Crystal record: Ni21Al2B6 (Fm-3m)

The starting structure is Materials Project mp-1214897.

VASP relaxed the atoms and the lattice in PBE, with PBE PAW potentials (B, Al, Ni_pv), a 520 eV cutoff, Gaussian smearing of 0.1 eV and 5×5×5 k-points along the computed cell's own vectors. The spins are collinear and spin–orbit coupling is left out, so no moment has an orbital part. An atom's moment is the part within a sphere round it, so the atoms' moments needn't add up to the cell's.

Computing times, on virtual CPUs of a shared Intel Xeon server
Method | k-points | Work | Runs | Total CPU time
PBE (VASP) | 5×5×5 | 1 cell of 29 atoms, relaxed | 2 | 1.7 h
A total includes any relaxation, mostly from another method's geometry, and further runs for band edges, spin states, other properties or references, whose cells and meshes can differ.

The PBE formation energy is against the pure elements, each relaxed by the same method, and has no fitted corrections. In a test on known compounds, such values lay typically 0.05 eV per atom from measured enthalpies, and over 0.18 in one case of ten. It doesn't show whether the crystal is stable against other compounds.

Net spin moment of the 29-atom cell: PBE gives 0.00 μB
Formation energy: PBE gives −0.347 eV/atom
Volume: PBE gives 9.82 Å³ per atom

In PBE the state given has no atom with a moment of 0.1 μB or more, and no gap or one of under 0.1 eV. Its spins started with sizes of 1.5 μB on Ni. The crystal was relaxed from a start with parallel spins. No antiparallel start was tried, and one might keep its moments. The relaxation kept the symmetry of the atoms and their starting spins. Any distortions of under 0.02 Å were then averaged out.

The crystal is cubic (Fm-3m). Its 29-atom cell in POSCAR format:
Ni21Al2B6
1.0
0 5.2218 5.2218
5.2218 0 5.2218
5.2218 5.2218 0
B Al Ni
6 2 21
Direct
0.7271 0.2729 0.2729
0.2729 0.7271 0.7271
0.2729 0.7271 0.2729
0.7271 0.2729 0.7271
0.2729 0.2729 0.7271
0.7271 0.7271 0.2729
0.25 0.25 0.25
0.75 0.75 0.75
0.3826 0.3826 0.3826
0.6174 0.6174 0.6174
0.3826 0.3826 0.8523
0.3826 0.8523 0.3826
0.6174 0.6174 0.1477
0.6174 0.1477 0.6174
0.8523 0.3826 0.3826
0.1477 0.6174 0.6174
0.3382 0 0
0.6618 0 0
0 0.3382 0.6618
0 0.6618 0.3382
0 0.3382 0
0.6618 0 0.3382
0 0.6618 0
0.3382 0 0.6618
0 0 0.3382
0 0 0.6618
0.6618 0.3382 0
0.3382 0.6618 0
0 0 0

Spin moments in μB, in the same order of atoms:
PBE: 0.00 0.00 0.00 0.00 0.00 0.00 0.00 0.00 0.00 0.00 0.00 0.00 0.00 0.00 0.00 0.00 0.00 0.00 0.00 0.00 0.00 0.00 0.00 0.00 0.00 0.00 0.00 0.00 0.00